Relaxed structures from a DFT study of Cl on O's site in ZrSiO4 (I41/amd)

They can include metastable forms and reference structures, such as a clean host or a free molecule. Learned potentials proposed many of the starting structures, and made any amorphous part.

A periodic cell (ClO63Si16Zr16, charge +1), relaxed in r2SCAN:
96
Lattice="6.6226 -6.6226 5.988 6.6226 6.6226 5.988 -6.6226 -6.6226 5.988" pbc="T T T"
O 1.205 -1.732 2.641
O -1.23 -1.834 2.67
Si -0.008 -1.69 3.728
Zr 3.332 1.659 3.748
O 3.305 -2.871 4.151
O 3.297 -0.436 4.154
O -0.025 -0.411 4.734
O 0.02 -2.874 4.838
Si 3.305 -1.655 5.23
Zr -0.016 -4.955 5.254
O 4.523 -4.909 5.624
O -4.587 -4.993 5.67
O -2.127 -4.966 5.664
O 2.083 -4.975 5.665
O 2.097 1.637 5.671
O 4.542 1.644 5.662
O 4.534 -1.657 6.294
O 2.087 -1.647 6.302
Si -3.352 -4.971 6.732
Si 3.313 -4.957 6.722
Zr -0.002 -1.658 6.723
Zr 6.624 -1.615 6.7
Si 3.317 1.641 6.736
Zr 6.653 4.675 6.683
O -0.013 -6.18 7.146
O 6.67 -3.661 7.115
O 6.629 2.749 7.136
O -0.01 -3.743 7.165
O 6.612 0.386 7.17
Cl 6.306 -6.245 7.318
O -3.366 -6.188 7.81
O 3.361 -6.18 7.798
O -3.334 -3.747 7.799
O 3.304 -3.745 7.802
O 3.328 0.426 7.81
O 3.306 2.858 7.809
Zr -3.315 -8.285 8.222
Zr 3.317 -8.298 8.225
Si -0.005 -4.968 8.221
Zr 3.306 -1.658 8.228
Si 6.613 1.576 8.261
Si 6.621 -4.55 8.422
O -1.224 -8.268 8.634
O 1.22 -8.262 8.632
O -1.22 -1.657 8.649
O 1.218 -1.651 8.64
O 5.407 -1.676 8.666
O 7.842 -1.657 8.663
O -1.222 -4.987 9.294
O 1.218 -4.993 9.287
O 5.391 1.637 9.311
O 7.83 1.632 9.315
O 7.861 -4.814 9.363
O 5.384 -4.665 9.412
Si -0.001 -8.273 9.69
Zr 3.289 -4.959 9.738
Si 0.002 -1.653 9.714
Si 6.627 -1.626 9.74
Zr 3.309 1.65 9.728
Zr 9.911 1.654 9.724
O 3.347 -7.062 10.132
O 9.949 -2.879 10.146
O 3.269 -9.51 10.159
O 3.27 -2.876 10.152
O 3.304 -0.436 10.152
O 9.957 -0.435 10.163
O -0.001 -9.493 10.753
O -0.004 -7.065 10.775
O 0.016 -2.926 10.752
O 6.659 -2.836 10.831
O 0.004 -0.458 10.809
O 6.613 -0.407 10.802
Zr -0.013 -11.541 11.097
Si 3.312 -8.277 11.216
Zr -0.003 -5.026 11.187
Si 3.306 -1.657 11.219
Si 9.952 -1.664 11.222
Zr 6.616 -4.952 11.281
O 2.075 -4.991 11.644
O 4.518 -4.989 11.672
O 2.086 -8.252 12.281
O 4.531 -8.284 12.289
O 2.077 -1.673 12.288
O 4.523 -1.657 12.291
O 11.183 -1.719 12.286
O 8.737 -1.644 12.299
Si 3.292 -4.982 12.727
Zr 6.628 -1.64 12.704
O 6.62 -6.191 13.128
O 6.621 -3.745 13.143
O 3.284 -6.194 13.805
O 3.282 -3.755 13.79
Zr 3.314 -8.28 14.216
Si 6.616 -4.974 14.193
O 5.395 -4.97 15.259
O 7.833 -4.974 15.266

A periodic cell (ClO63Si16Zr16, charge -1), relaxed in r2SCAN:
96
Lattice="6.6226 -6.6226 5.988 6.6226 6.6226 5.988 -6.6226 -6.6226 5.988" pbc="T T T"
O -1.236 -1.817 2.671
O 1.223 -1.816 2.672
Si -0.007 -1.742 3.73
Zr 3.263 1.664 3.742
O 3.266 -0.442 4.143
O 3.318 -2.886 4.158
O -0.007 -2.943 4.826
O -0.007 -0.485 4.768
Zr -0.007 -5.086 5.216
Si 3.295 -1.659 5.217
O -4.542 -4.953 5.638
O 4.528 -4.953 5.637
O -2.105 -4.985 5.668
O 2.092 -4.985 5.668
O 2.087 1.626 5.687
O 4.524 1.656 5.65
O 2.083 -1.668 6.293
O 4.529 -1.635 6.263
Si -3.341 -4.965 6.729
Si 3.328 -4.965 6.728
Zr -0.008 -1.707 6.714
Zr 6.616 -1.603 6.681
Si 3.313 1.653 6.735
Zr 6.616 4.748 6.677
O 6.616 -3.693 7.026
O -0.006 -6.198 7.139
O 6.615 0.433 7.091
O 6.617 2.782 7.147
O -0.006 -3.769 7.155
Cl 6.617 -6.242 7.381
O -3.371 -6.184 7.803
O 3.358 -6.184 7.802
O -3.352 -3.74 7.793
O 3.337 -3.74 7.793
O 3.29 0.443 7.805
O 3.308 2.869 7.805
Zr -3.333 -8.287 8.215
Zr 3.321 -8.286 8.22
Si -0.007 -4.984 8.218
Zr 3.328 -1.633 8.217
Si 6.616 1.574 8.235
O -1.239 -8.27 8.641
O 1.226 -8.267 8.64
O -1.23 -1.678 8.641
O 1.216 -1.677 8.641
O 5.333 -1.403 8.627
O 7.898 -1.403 8.627
Si 6.615 -3.921 8.656
O -1.235 -4.995 9.279
O 1.223 -4.994 9.28
O 5.392 1.604 9.292
O 7.839 1.603 9.292
O 5.392 -4.783 9.398
O 7.84 -4.781 9.4
Si 6.616 -1.86 9.63
Si -0.006 -8.286 9.684
Zr 3.348 -4.959 9.73
Si -0.007 -1.665 9.702
Zr 3.303 1.646 9.728
Zr 9.928 1.645 9.726
O 3.289 -9.51 10.146
O 3.344 -7.063 10.132
O 3.329 -2.864 10.142
O 9.902 -2.864 10.142
O 3.246 -0.423 10.168
O 9.986 -0.423 10.169
O -0.005 -9.502 10.738
O -0.007 -2.925 10.747
O -0.008 -7.067 10.759
O -0.007 -0.471 10.795
O 6.616 -0.532 10.762
O 6.616 -2.865 11.011
Zr -0.006 -11.566 11.185
Si 3.314 -8.282 11.204
Zr -0.007 -5.007 11.181
Si 3.297 -1.653 11.219
Si 9.934 -1.653 11.219
Zr 6.614 -5.004 11.287
O 2.084 -4.967 11.638
O 4.521 -4.994 11.675
O 2.08 -8.257 12.251
O 4.525 -8.292 12.282
O 2.067 -1.719 12.278
O 11.164 -1.719 12.279
O 4.493 -1.629 12.31
O 8.739 -1.629 12.312
Si 3.295 -4.969 12.723
Zr 6.615 -1.669 12.698
O 6.616 -6.234 13.153
O 6.617 -3.78 13.204
O 3.318 -6.18 13.793
O 3.298 -3.753 13.793
Zr 3.281 -8.255 14.206
Si 6.616 -5.016 14.227
O 5.394 -5.01 15.291
O 7.838 -5.01 15.29

A periodic cell (ClO63Si16Zr16, atomic moments summing to 0.6 μB), relaxed in r2SCAN:
96
Lattice="6.6226 -6.6226 5.988 6.6226 6.6226 5.988 -6.6226 -6.6226 5.988" pbc="T T T"
O -1.233 -1.802 2.666
O 1.22 -1.801 2.668
Si -0.007 -1.717 3.726
Zr 3.294 1.655 3.746
O 3.273 -0.444 4.145
O 3.32 -2.885 4.159
O -0.007 -2.91 4.831
O -0.006 -0.458 4.761
Zr -0.007 -5.013 5.236
Si 3.297 -1.66 5.221
O -4.548 -4.958 5.639
O 4.534 -4.958 5.638
O -2.108 -4.982 5.668
O 2.094 -4.981 5.667
O 2.09 1.618 5.689
O 4.532 1.645 5.655
O 2.082 -1.666 6.297
O 4.527 -1.635 6.277
Si -3.342 -4.971 6.728
Si 3.329 -4.971 6.728
Zr -0.008 -1.689 6.719
Zr 6.616 -1.596 6.662
Si 3.318 1.641 6.738
Zr 6.616 4.753 6.686
O 6.617 -3.656 7.036
O -0.006 -6.192 7.141
O 6.616 0.418 7.134
O 6.616 2.783 7.141
O -0.006 -3.759 7.157
Cl 6.617 -6.212 7.378
O -3.367 -6.189 7.804
O 3.353 -6.188 7.803
O -3.342 -3.747 7.795
O 3.328 -3.747 7.795
O 3.319 0.428 7.812
O 3.312 2.862 7.805
Zr -3.331 -8.291 8.216
Zr 3.318 -8.29 8.221
Si -0.007 -4.978 8.22
Zr 3.304 -1.653 8.22
Si 6.616 1.592 8.245
O -1.235 -8.264 8.629
O 1.221 -8.264 8.629
Si 6.616 -4.089 8.596
O -1.227 -1.668 8.642
O 1.213 -1.668 8.642
O 5.37 -1.57 8.642
O 7.863 -1.57 8.642
O -1.232 -4.988 9.283
O 1.218 -4.987 9.284
O 5.395 1.623 9.303
O 7.836 1.623 9.304
O 5.376 -4.773 9.405
O 7.856 -4.772 9.406
Si -0.007 -8.275 9.678
Zr 3.317 -4.967 9.736
Si -0.007 -1.658 9.709
Si 6.616 -1.728 9.701
Zr 3.305 1.648 9.729
Zr 9.926 1.647 9.727
O 3.288 -9.509 10.148
O 3.336 -7.065 10.134
O 3.297 -2.875 10.143
O 9.935 -2.875 10.144
O 3.273 -0.436 10.157
O 9.958 -0.436 10.157
O -0.007 -9.491 10.735
O -0.007 -7.058 10.757
O -0.008 -2.916 10.754
O -0.008 -0.462 10.799
O 6.616 -0.47 10.779
O 6.616 -2.856 10.909
Zr -0.006 -11.555 11.159
Si 3.312 -8.283 11.208
Zr -0.007 -5.001 11.184
Si 3.296 -1.661 11.218
Si 9.936 -1.661 11.217
Zr 6.614 -5.004 11.29
O 2.076 -4.978 11.644
O 4.518 -5.003 11.678
O 2.082 -8.258 12.264
O 4.527 -8.289 12.285
O 2.069 -1.705 12.282
O 11.161 -1.704 12.284
O 4.506 -1.646 12.296
O 8.727 -1.647 12.297
Si 3.291 -4.981 12.727
Zr 6.615 -1.657 12.703
O 6.616 -6.22 13.147
O 6.617 -3.766 13.165
O 3.289 -6.195 13.799
O 3.296 -3.76 13.793
Zr 3.306 -8.275 14.207
Si 6.616 -4.994 14.211
O 5.396 -4.993 15.277
O 7.836 -4.993 15.276

A periodic cell (ClO167Si42Zr42, charge +1), relaxed in r2SCAN:
252
Lattice="-13.2452 0 5.988 -6.6226 -13.2452 0 3.3113 3.3113 14.9701" pbc="T T T"
O -4.536 -8.26 0.321
Si -3.309 -4.979 0.745
O -6.592 -10.248 1.149
Cl -6.833 -12.848 1.325
O -9.869 -12.803 1.819
O -3.312 -6.197 1.82
O -3.312 -3.762 1.821
Zr -3.305 -1.674 2.246
Si -6.622 -4.927 2.255
Si -6.622 -11.151 2.448
O -7.838 -8.265 2.687
O -5.406 -8.254 2.685
O -1.222 -1.817 2.671
O -5.396 -1.645 2.673
O -12.03 -11.599 3.317
O -7.844 -4.944 3.32
O -5.403 -4.95 3.322
O -5.381 -11.409 3.397
O -7.863 -11.307 3.427
Zr -9.93 -4.972 3.741
Zr -3.318 -4.969 3.746
Si -6.62 -1.654 3.74
Zr -9.966 -11.578 3.76
Si -6.621 -8.232 3.767
O -9.966 -9.495 4.174
O -9.936 -7.061 4.17
O -3.312 -7.059 4.169
O -9.932 -2.882 4.165
O -3.328 -2.877 4.17
O -3.277 -0.436 4.157
O -0.016 -0.416 4.749
O -13.249 -9.537 4.809
O -13.247 -7.111 4.805
O -6.63 -7.019 4.83
O -6.623 -2.869 4.817
O -6.627 -0.438 4.816
O -6.598 -9.449 4.855
Si -9.941 -8.278 5.247
Zr -13.246 -5.076 5.204
Si -9.934 -1.664 5.236
Si -3.307 -1.653 5.238
Zr -13.264 -11.615 5.25
Zr -6.625 -11.571 5.314
Zr -6.626 -4.949 5.251
O -17.823 -11.594 5.665
O -15.369 -11.605 5.668
O -11.166 -11.601 5.668
O -8.727 -11.607 5.69
O -11.163 -4.989 5.663
O -8.721 -4.964 5.665
O -4.534 -4.964 5.665
O -2.092 -4.961 5.662
O -15.34 -8.3 6.311
O -11.16 -8.286 6.319
O -8.718 -8.282 6.315
O -4.527 -8.271 6.319
O -11.165 -1.696 6.302
O -8.725 -1.652 6.319
O -2.087 -1.656 6.309
O -4.53 -1.642 6.307
Si -16.594 -11.594 6.738
Zr -13.249 -8.341 6.74
Si -9.941 -4.978 6.736
Si -3.313 -4.963 6.733
Zr -13.223 -1.971 6.694
Zr -6.622 -1.663 6.739
Si -9.951 -11.598 6.75
Zr -6.624 -8.261 6.75
O -13.239 -3.907 7.143
O -13.252 -10.404 7.165
O -6.623 -10.378 7.178
O -13.251 -6.286 7.166
O -6.627 -6.182 7.168
O -6.628 -3.745 7.165
O -6.633 0.416 7.168
O 0.002 0.431 7.165
O -16.575 -10.373 7.809
O -9.946 -10.375 7.817
O -9.936 -6.195 7.811
O -3.31 -6.182 7.803
O -9.947 -3.758 7.809
O -3.313 -3.744 7.807
O -9.998 0.434 7.816
O -3.328 0.431 7.821
Si -13.244 -11.616 8.244
Zr -16.553 -8.28 8.238
Zr -9.938 -8.284 8.239
Zr -3.31 -8.278 8.219
Si -6.626 -4.965 8.239
Zr -9.932 -1.668 8.24
Zr -3.312 -1.653 8.235
Si -13.247 -5.098 8.257
Si 0.002 1.645 8.252
O -12.032 -1.757 8.641
O -14.469 -8.312 8.666
O -12.028 -8.314 8.668
O -7.844 -8.284 8.66
O -5.404 -8.281 8.66
O -7.848 -1.659 8.663
O -5.407 -1.662 8.656
O -1.218 -1.658 8.655
O -14.467 -11.606 9.309
O -12.028 -11.604 9.314
O -14.468 -5.016 9.311
O -12.027 -5.021 9.312
O -7.846 -4.966 9.308
O -5.405 -4.965 9.305
O -1.22 1.645 9.313
O 1.226 1.646 9.314
Si -13.248 -8.304 9.738
Si -6.624 -8.283 9.732
Zr -9.931 -4.975 9.734
Zr -3.313 -4.955 9.716
Si -13.247 -1.696 9.726
Si -6.624 -1.66 9.732
Si 0.001 -1.661 9.728
Zr -3.311 1.655 9.736
Zr -16.526 -11.587 9.752
O -3.311 -7.05 10.131
O -9.956 -0.44 10.15
O -16.546 -9.499 10.164
O -9.93 -9.502 10.161
O -9.935 -7.063 10.157
O -9.934 -2.88 10.158
O -3.312 -2.867 10.152
O -3.309 -0.431 10.155
O -13.249 -9.517 10.815
O -6.621 -9.502 10.807
O -13.248 -7.078 10.806
O -6.627 -7.062 10.804
O -13.226 -2.884 10.832
O -6.624 -2.878 10.805
O -6.624 -0.44 10.804
O 0.008 -0.443 10.803
Si -16.555 -8.276 11.231
Si -9.936 -8.281 11.23
Si -3.312 -8.275 11.182
Zr -13.245 -4.984 11.241
Zr -6.626 -4.966 11.226
Si -9.939 -1.658 11.228
Si -3.312 -1.649 11.226
Zr -6.61 1.645 11.24
Zr 0.006 1.649 11.233
O -4.533 -4.943 11.639
O -2.09 -4.942 11.638
O -17.769 -11.61 11.676
O -15.33 -11.601 11.657
O -11.154 -4.972 11.652
O -8.715 -4.971 11.65
O 2.098 1.645 11.655
O -4.523 1.66 11.657
O -2.082 1.665 11.656
O -15.335 -8.279 12.304
O -11.153 -8.28 12.304
O -8.716 -8.277 12.303
O -4.526 -8.266 12.266
O -8.717 -1.653 12.298
O -11.159 -1.648 12.299
O -4.53 -1.643 12.3
O -2.091 -1.647 12.297
Zr -13.243 -8.29 12.728
Zr -6.64 -8.277 12.719
Si -9.933 -4.97 12.722
Si -3.311 -4.921 12.7
Zr -13.246 -1.671 12.727
Zr -6.623 -1.659 12.723
Zr -0.004 -1.665 12.718
Si -9.921 1.645 12.737
Si -3.301 1.67 12.724
O -13.244 -6.192 13.147
O -6.621 -6.184 13.144
O -6.62 -3.746 13.147
O 0.001 0.428 13.144
O -13.24 -10.377 13.156
O -6.596 -10.371 13.159
O -13.245 -3.754 13.156
O -6.616 0.431 13.152
O -16.547 -10.376 13.8
O -9.925 -10.36 13.8
O -9.93 -6.188 13.796
O -3.31 -6.147 13.764
O -9.935 -3.75 13.791
O -3.31 -3.713 13.787
O -9.917 0.429 13.812
O -3.299 0.452 13.797
Zr -3.317 -8.2 14.089
Zr -9.934 -8.275 14.225
Si -13.244 -4.975 14.224
Si -6.62 -4.965 14.22
Zr -9.932 -1.663 14.22
Zr -3.31 -1.618 14.214
Si -6.614 1.65 14.227
Si 0.016 1.644 14.22
O -14.464 -8.282 14.645
O -12.023 -8.281 14.649
O -7.835 -8.29 14.65
O -5.395 -8.226 14.616
O -12.025 -1.66 14.643
O -7.839 -1.664 14.645
O -5.398 -1.651 14.648
O -1.216 -1.657 14.642
O -14.465 -4.976 15.292
O -12.024 -4.976 15.294
O -7.837 -4.968 15.293
O -5.396 -4.957 15.29
O -7.833 1.649 15.299
O 1.247 1.592 15.284
O -5.395 1.653 15.298
O -1.197 1.664 15.3
Si -13.245 -8.283 15.717
Si -6.607 -8.269 15.711
Zr -9.932 -4.974 15.71
Zr -3.31 -4.863 15.701
Si -6.62 -1.659 15.717
Zr -9.924 1.643 15.722
Zr -3.303 1.672 15.718
O -16.555 -9.505 16.127
O -9.935 -9.496 16.145
O -9.935 -7.061 16.144
O -9.936 -2.889 16.132
O -3.311 -2.833 16.149
O -9.932 -0.448 16.149
O -3.305 -0.408 16.145
O -13.247 -9.5 16.794
O -13.245 -7.065 16.792
O -6.62 -7.055 16.79
O -13.247 -2.881 16.787
O -6.612 -2.879 16.791
O -6.628 -0.441 16.792
Si -9.939 -8.278 17.216
Zr -13.245 -4.972 17.21
Zr -6.626 -4.964 17.219
Si -9.933 -1.676 17.208
Zr -6.617 1.649 17.214
O -11.156 -4.994 17.635
O -8.715 -4.986 17.633
O -8.709 1.648 17.639
O -4.527 1.66 17.641
O -15.344 -8.264 18.257
O -11.157 -8.286 18.291
O -11.151 -1.694 18.283
O -8.714 -1.699 18.282
Zr -13.237 -8.285 18.705
Si -9.936 -5.014 18.699
Si -9.926 1.651 18.714
O -13.264 -6.198 19.14
O -13.238 -3.756 19.132
O -6.633 2.873 19.141
O -9.92 0.374 19.749
O -9.926 2.857 19.796
Si -13.248 -4.973 20.208
O -12.019 -1.676 20.632

A periodic cell (ClO167Si42Zr42, charge -1), relaxed in r2SCAN:
252
Lattice="-13.2452 0 5.988 -6.6226 -13.2452 0 3.3113 3.3113 14.9701" pbc="T T T"
O -4.537 -8.251 0.288
Si -3.301 -4.954 0.741
O -6.624 -10.281 1.054
Cl -6.621 -12.831 1.406
O -9.887 -12.803 1.827
O -3.266 -6.167 1.811
O -3.318 -3.739 1.817
Si -6.622 -4.944 2.237
Zr -3.299 -1.654 2.253
O -7.899 -7.994 2.638
O -5.346 -7.998 2.638
Si -6.626 -10.524 2.685
O -1.23 -1.804 2.682
O -5.396 -1.652 2.675
O -12.012 -11.589 3.321
O -7.847 -4.968 3.3
O -5.4 -4.971 3.303
O -7.848 -11.388 3.432
O -5.404 -11.387 3.431
Si -6.623 -8.461 3.655
Zr -9.932 -4.973 3.735
Zr -3.313 -4.967 3.738
Si -6.617 -1.682 3.747
Zr -9.895 -11.571 3.764
O -9.913 -9.475 4.175
O -9.987 -7.037 4.189
O -3.262 -7.034 4.188
O -9.926 -2.881 4.158
O -3.328 -2.88 4.176
O -3.285 -0.438 4.167
O -13.25 -9.528 4.814
O -13.248 -7.095 4.81
O -6.624 -7.137 4.784
O -6.624 -2.905 4.809
O -6.622 -0.458 4.817
O -0.001 -0.459 4.79
O -6.623 -9.47 5.046
Zr -13.246 -11.618 5.246
Zr -6.624 -5.069 5.21
Zr -13.241 -5.042 5.219
Si -9.932 -1.669 5.237
Si -3.311 -1.656 5.242
Zr -6.626 -11.601 5.322
Si -9.945 -8.263 5.252
O -17.775 -11.576 5.635
O -15.347 -11.597 5.681
O -11.162 -11.589 5.675
O -8.724 -11.623 5.718
O -11.159 -4.965 5.669
O -8.718 -4.984 5.655
O -4.532 -4.981 5.657
O -2.087 -4.952 5.67
O -15.336 -8.29 6.302
O -11.173 -8.299 6.318
O -8.747 -8.253 6.347
O -4.502 -8.25 6.346
O -11.157 -1.711 6.301
O -8.721 -1.652 6.314
O -2.095 -1.661 6.32
O -4.531 -1.649 6.313
Si -16.585 -11.583 6.744
Zr -13.256 -8.33 6.746
Zr -6.625 -8.283 6.747
Si -9.931 -4.974 6.734
Si -3.315 -4.967 6.73
Zr -13.245 -1.868 6.69
Zr -6.628 -1.689 6.726
Si -9.957 -11.599 6.761
O -13.248 -3.864 7.143
O -13.251 -10.402 7.165
O -6.626 -10.4 7.245
O -13.245 -6.26 7.165
O -6.627 -6.189 7.151
O -6.628 -3.754 7.158
O -6.631 0.41 7.167
O -0.004 0.399 7.196
O -16.602 -10.357 7.808
O -9.947 -10.381 7.835
O -9.946 -6.189 7.812
O -3.3 -6.181 7.809
O -9.919 -3.758 7.811
O -3.323 -3.748 7.805
O -9.983 0.437 7.812
O -3.341 0.428 7.832
Si -13.265 -11.618 8.242
Zr -9.936 -8.283 8.239
Zr -3.311 -8.281 8.229
Zr -16.582 -8.249 8.23
Si -13.245 -5.056 8.246
Si -6.626 -4.971 8.222
Zr -9.948 -1.66 8.234
Zr -3.319 -1.656 8.236
Si -0.004 1.615 8.277
O -14.465 -8.303 8.664
O -12.024 -8.307 8.671
O -7.853 -8.282 8.683
O -5.392 -8.281 8.682
O -12.016 -1.808 8.668
O -7.853 -1.664 8.658
O -5.409 -1.668 8.656
O -1.226 -1.668 8.663
O -14.486 -11.597 9.307
O -12.043 -11.606 9.315
O -14.459 -4.996 9.314
O -12.024 -5.007 9.308
O -7.841 -4.982 9.303
O -5.405 -4.978 9.296
O -1.227 1.609 9.342
O 1.222 1.61 9.34
Zr -16.604 -11.574 9.749
Si -13.249 -8.297 9.735
Si -6.622 -8.29 9.738
Zr -9.933 -4.972 9.729
Zr -3.31 -4.964 9.714
Si -13.245 -1.702 9.725
Si -6.631 -1.662 9.724
Si -0.003 -1.666 9.73
Zr -3.324 1.655 9.744
O -3.305 -7.053 10.148
O -16.58 -9.476 10.165
O -9.931 -9.503 10.173
O -9.934 -7.061 10.163
O -9.92 -2.885 10.164
O -3.316 -2.873 10.151
O -9.966 -0.442 10.15
O -3.319 -0.434 10.158
O -13.245 -9.511 10.813
O -6.622 -9.51 10.812
O -13.243 -7.075 10.807
O -6.621 -7.068 10.81
O -13.243 -2.899 10.831
O -6.628 -2.88 10.796
O 0.002 -0.452 10.81
O -6.63 -0.443 10.8
Si -16.549 -8.26 11.238
Si -9.931 -8.278 11.237
Si -3.307 -8.276 11.213
Zr -13.246 -4.982 11.237
Zr -6.626 -4.973 11.217
Si -9.942 -1.657 11.226
Si -3.315 -1.654 11.224
Zr -6.638 1.65 11.226
Zr -0.002 1.645 11.243
O -8.714 -4.975 11.649
O -4.533 -4.941 11.626
O -2.088 -4.94 11.629
O -17.774 -11.628 11.704
O -15.339 -11.587 11.662
O -11.154 -4.972 11.655
O 2.094 1.647 11.659
O -4.539 1.66 11.658
O -2.096 1.663 11.665
O -15.322 -8.289 12.306
O -11.149 -8.277 12.308
O -8.71 -8.276 12.31
O -4.528 -8.271 12.282
O -11.155 -1.662 12.306
O -8.719 -1.647 12.295
O -4.536 -1.645 12.294
O -2.093 -1.648 12.293
Zr -13.241 -8.289 12.729
Zr -6.62 -8.279 12.731
Si -9.932 -4.971 12.723
Si -3.311 -4.932 12.693
Zr -13.248 -1.676 12.721
Zr -6.63 -1.655 12.718
Zr 0 -1.662 12.718
Si -9.921 1.645 12.748
Si -3.319 1.672 12.728
O -6.625 -6.182 13.138
O -6.635 -3.742 13.132
O -6.625 0.436 13.148
O -0.01 0.432 13.146
O -13.243 -10.373 13.154
O -6.616 -10.374 13.159
O -13.24 -6.196 13.15
O -13.239 -3.757 13.16
O -3.311 -6.155 13.742
O -16.55 -10.38 13.817
O -9.935 -10.356 13.801
O -9.929 -6.188 13.798
O -9.929 -3.75 13.792
O -3.313 -3.709 13.761
O -9.911 0.427 13.821
O -3.313 0.455 13.8
Zr -9.924 -8.273 14.233
Zr -3.308 -8.22 14.183
Si -13.238 -4.979 14.225
Si -6.627 -4.959 14.208
Zr -9.937 -1.663 14.222
Zr -3.313 -1.616 14.212
Si -0.002 1.648 14.225
Si -6.619 1.653 14.224
O -5.4 -8.264 14.619
O -7.848 -1.648 14.633
O -5.411 -1.641 14.639
O -1.21 -1.644 14.637
O -14.459 -8.283 14.65
O -12.018 -8.283 14.652
O -7.829 -8.274 14.667
O -12.025 -1.668 14.651
O -14.461 -4.977 15.29
O -12.018 -4.978 15.295
O -7.843 -4.964 15.282
O -5.397 -4.936 15.258
O 1.224 1.607 15.285
O -7.836 1.654 15.298
O -5.397 1.659 15.293
O -1.218 1.672 15.298
Si -13.24 -8.284 15.721
Si -6.591 -8.267 15.728
Zr -9.92 -4.974 15.722
Zr -3.31 -4.86 15.675
Si -6.633 -1.64 15.71
Zr -9.928 1.647 15.731
Zr -3.307 1.673 15.727
O -16.552 -9.504 16.144
O -9.933 -7.061 16.149
O -9.931 -2.886 16.136
O -3.31 -2.794 16.077
O -9.927 -9.493 16.15
O -9.931 -0.447 16.152
O -3.308 -0.397 16.151
O -13.24 -9.501 16.795
O -13.239 -7.063 16.791
O -6.577 -7.04 16.79
O -13.248 -2.887 16.787
O -6.664 -2.852 16.783
O -6.626 -0.422 16.782
Si -9.921 -8.277 17.227
Zr -13.239 -4.974 17.209
Zr -6.594 -4.934 17.21
Si -9.932 -1.672 17.212
Zr -6.615 1.655 17.215
O -11.152 -4.985 17.638
O -8.715 -4.982 17.636
O -8.71 1.646 17.64
O -4.526 1.658 17.642
O -15.331 -8.271 18.27
O -11.147 -8.29 18.296
O -11.154 -1.689 18.281
O -8.718 -1.677 18.29
Zr -13.239 -8.282 18.717
Si -9.929 -5.002 18.707
Si -9.929 1.653 18.714
O -13.241 -6.186 19.125
O -13.232 -3.749 19.124
O -6.63 2.868 19.142
O -9.932 0.387 19.75
O -9.928 2.857 19.79
Si -13.239 -4.967 20.199
O -12.018 -1.653 20.621
